Relaxed structures: WPt2

In WPt2, one W atom in 9 was replaced by Si or Er. All runs used one cell of 27 atoms, in which the atoms and the lattice relaxed.

Si substituting for W in WPt2 (Immm), 1 in 9, relaxed in r2SCAN:
{"group": "Immm", "cell": {"a": 8.304, "b": 8.327, "c": 11.801}, "sites": [["Pt", "4g", 0, 0.3398, 0], ["Pt", "8l", 0, 0.3365, 0.3309], ["Pt", "8n", 0.1661, 0.1633, 0.5], ["Pt", "16o", 0.1668, 0.1627, 0.1646], ["Si", "2a", 0, 0, 0], ["W", "4e", 0.1571, 0.5, 0.5], ["W", "4i", 0, 0, 0.3303], ["W", "8m", 0.1677, 0.5, 0.166]]}

Si substituting for W in WPt2 (Immm), 1 in 9, relaxed in PBEsol:
{"group": "Immm", "cell": {"a": 8.267, "b": 8.287, "c": 11.759}, "sites": [["Pt", "4g", 0, 0.3394, 0], ["Pt", "8l", 0, 0.3364, 0.3313], ["Pt", "8n", 0.1663, 0.1635, 0.5], ["Pt", "16o", 0.1667, 0.163, 0.1651], ["Si", "2a", 0, 0, 0], ["W", "4e", 0.1582, 0.5, 0.5], ["W", "4i", 0, 0, 0.3307], ["W", "8m", 0.1674, 0.5, 0.1662]]}
